Relaxed structures: SrGaBi2

In SrGaBi2, every Ga atom was replaced by Al or Pb. Each began in the structure of SrGaBi2, and the atoms and the lattice relaxed within its symmetry.

SrGaBi2 (P4/mmm), unstable to distortion according to a learned potential, relaxed in r2SCAN (our DFT code):
{"group": "P4/mmm", "cell": {"a": 4.901, "c": 4.953}, "sites": [["Bi", "2e", 0, 0.5, 0.5], ["Ga", "1c", 0.5, 0.5, 0], ["Sr", "1a", 0, 0, 0]]}

SrGaBi2 (P4/mmm), unstable to distortion according to a learned potential, relaxed in PBEsol (VASP):
{"group": "P4/mmm", "cell": {"a": 4.823, "c": 4.902}, "sites": [["Bi", "2e", 0, 0.5, 0.5], ["Ga", "1c", 0.5, 0.5, 0], ["Sr", "1a", 0, 0, 0]]}

SrGaBi2 (P4/mmm), unstable to distortion according to a learned potential, relaxed in LDA (GPAW):
{"group": "P4/mmm", "cell": {"a": 4.774, "c": 4.832}, "sites": [["Bi", "2e", 0, 0.5, 0.5], ["Ga", "1c", 0.5, 0.5, 0], ["Sr", "1a", 0, 0, 0]]}

SrGaBi2 (P4/mmm), unstable to distortion according to a learned potential, relaxed in r2SCAN+SOC (our DFT code):
{"group": "P4/mmm", "cell": {"a": 4.948, "c": 4.889}, "sites": [["Bi", "2e", 0, 0.5, 0.5], ["Ga", "1c", 0.5, 0.5, 0], ["Sr", "1a", 0, 0, 0]]}

SrGaBi2 (P4/mmm), unstable to distortion according to a learned potential, relaxed in TM (VASP):
{"group": "P4/mmm", "cell": {"a": 4.821, "c": 4.908}, "sites": [["Bi", "2e", 0, 0.5, 0.5], ["Ga", "1c", 0.5, 0.5, 0], ["Sr", "1a", 0, 0, 0]]}

SrGaBi2 (P4/mmm), unstable to distortion according to a learned potential, relaxed in HSE06 (our DFT code):
{"group": "P4/mmm", "cell": {"a": 4.89, "c": 4.95}, "sites": [["Bi", "2e", 0, 0.5, 0.5], ["Ga", "1c", 0.5, 0.5, 0], ["Sr", "1a", 0, 0, 0]]}

SrAlBi2 (P4/mmm), unstable to distortion according to a learned potential, relaxed in PBEsol (VASP):
{"group": "P4/mmm", "cell": {"a": 4.883, "c": 4.763}, "sites": [["Al", "1c", 0.5, 0.5, 0], ["Bi", "2e", 0, 0.5, 0.5], ["Sr", "1a", 0, 0, 0]]}

SrAlBi2 (P4/mmm), unstable to distortion according to a learned potential, relaxed in LDA (GPAW):
{"group": "P4/mmm", "cell": {"a": 4.836, "c": 4.714}, "sites": [["Al", "1c", 0.5, 0.5, 0], ["Bi", "2e", 0, 0.5, 0.5], ["Sr", "1a", 0, 0, 0]]}

SrAlBi2 (P4/mmm), unstable to distortion according to a learned potential, relaxed in r2SCAN+SOC (our DFT code):
{"group": "P4/mmm", "cell": {"a": 5.011, "c": 4.765}, "sites": [["Al", "1c", 0.5, 0.5, 0], ["Bi", "2e", 0, 0.5, 0.5], ["Sr", "1a", 0, 0, 0]]}

SrAlBi2 (P4/mmm), unstable to distortion according to a learned potential, relaxed in TM (VASP):
{"group": "P4/mmm", "cell": {"a": 4.874, "c": 4.758}, "sites": [["Al", "1c", 0.5, 0.5, 0], ["Bi", "2e", 0, 0.5, 0.5], ["Sr", "1a", 0, 0, 0]]}

SrAlBi2 (P4/mmm), unstable to distortion according to a learned potential, relaxed in HSE06 (our DFT code):
{"group": "P4/mmm", "cell": {"a": 4.937, "c": 4.809}, "sites": [["Al", "1c", 0.5, 0.5, 0], ["Bi", "2e", 0, 0.5, 0.5], ["Sr", "1a", 0, 0, 0]]}

SrPbBi2 (P4/mmm), unstable to distortion according to a learned potential, relaxed in PBEsol (VASP):
{"group": "P4/mmm", "cell": {"a": 5.09, "c": 4.778}, "sites": [["Bi", "2e", 0, 0.5, 0.5], ["Pb", "1c", 0.5, 0.5, 0], ["Sr", "1a", 0, 0, 0]]}

SrPbBi2 (P4/mmm), unstable to distortion according to a learned potential, relaxed in LDA (GPAW):
{"group": "P4/mmm", "cell": {"a": 5.025, "c": 4.731}, "sites": [["Bi", "2e", 0, 0.5, 0.5], ["Pb", "1c", 0.5, 0.5, 0], ["Sr", "1a", 0, 0, 0]]}

SrPbBi2 (P4/mmm), unstable to distortion according to a learned potential, relaxed in r2SCAN+SOC (our DFT code):
{"group": "P4/mmm", "cell": {"a": 5.246, "c": 4.734}, "sites": [["Bi", "2e", 0, 0.5, 0.5], ["Pb", "1c", 0.5, 0.5, 0], ["Sr", "1a", 0, 0, 0]]}

SrPbBi2 (P4/mmm), unstable to distortion according to a learned potential, relaxed in TM (VASP):
{"group": "P4/mmm", "cell": {"a": 5.095, "c": 4.782}, "sites": [["Bi", "2e", 0, 0.5, 0.5], ["Pb", "1c", 0.5, 0.5, 0], ["Sr", "1a", 0, 0, 0]]}

SrPbBi2 (P4/mmm), unstable to distortion according to a learned potential, relaxed in HSE06 (our DFT code):
{"group": "P4/mmm", "cell": {"a": 5.164, "c": 4.802}, "sites": [["Bi", "2e", 0, 0.5, 0.5], ["Pb", "1c", 0.5, 0.5, 0], ["Sr", "1a", 0, 0, 0]]}

SrPbBi2 (P4/mmm), held on the lattice of SrGaBi2, relaxed in r2SCAN (our DFT code):
{"group": "P4/mmm", "cell": {"a": 4.901, "c": 4.954}, "sites": [["Bi", "2e", 0, 0.5, 0.5], ["Pb", "1c", 0.5, 0.5, 0], ["Sr", "1a", 0, 0, 0]]}

SrPbBi2 (P4/mmm), held on the lattice of SrGaBi2, relaxed in PBEsol (VASP):
{"group": "P4/mmm", "cell": {"a": 4.823, "c": 4.902}, "sites": [["Bi", "2e", 0, 0.5, 0.5], ["Pb", "1c", 0.5, 0.5, 0], ["Sr", "1a", 0, 0, 0]]}

SrPbBi2 (P4/mmm), held on the lattice of SrGaBi2, relaxed in LDA (GPAW):
{"group": "P4/mmm", "cell": {"a": 4.774, "c": 4.832}, "sites": [["Bi", "2e", 0, 0.5, 0.5], ["Pb", "1c", 0.5, 0.5, 0], ["Sr", "1a", 0, 0, 0]]}

SrPbBi2 (P4/mmm), held on the lattice of SrGaBi2, relaxed in r2SCAN+SOC (our DFT code):
{"group": "P4/mmm", "cell": {"a": 4.948, "c": 4.889}, "sites": [["Bi", "2e", 0, 0.5, 0.5], ["Pb", "1c", 0.5, 0.5, 0], ["Sr", "1a", 0, 0, 0]]}

SrPbBi2 (P4/mmm), held on the lattice of SrGaBi2, relaxed in TM (VASP):
{"group": "P4/mmm", "cell": {"a": 4.822, "c": 4.907}, "sites": [["Bi", "2e", 0, 0.5, 0.5], ["Pb", "1c", 0.5, 0.5, 0], ["Sr", "1a", 0, 0, 0]]}

SrPbBi2 (P4/mmm), held on the lattice of SrGaBi2, relaxed in HSE06 (our DFT code):
{"group": "P4/mmm", "cell": {"a": 4.891, "c": 4.95}, "sites": [["Bi", "2e", 0, 0.5, 0.5], ["Pb", "1c", 0.5, 0.5, 0], ["Sr", "1a", 0, 0, 0]]}
